Relaxed structures: ZrPtSi

In ZrPtSi, every Zr atom was replaced by Ti or Hf. Each began in the structure of ZrPtSi, and the atoms and the lattice relaxed within its symmetry.

TiPtSi (Pnma), held on the lattice of ZrPtSi, relaxed in PBEsol (VASP):
{"group": "Pnma", "cell": {"a": 6.581, "b": 3.888, "c": 7.536}, "sites": [["Pt", "4c", 0.1474, 0.75, 0.4345], ["Si", "4c", 0.2395, 0.25, 0.623], ["Ti", "4c", 0.0262, 0.75, 0.8257]]}

TiPtSi (Pnma), held on the lattice of ZrPtSi, relaxed in LDA (GPAW):
{"group": "Pnma", "cell": {"a": 6.535, "b": 3.863, "c": 7.49}, "sites": [["Pt", "4c", 0.148, 0.75, 0.435], ["Si", "4c", 0.2398, 0.25, 0.6233], ["Ti", "4c", 0.0268, 0.75, 0.8259]]}
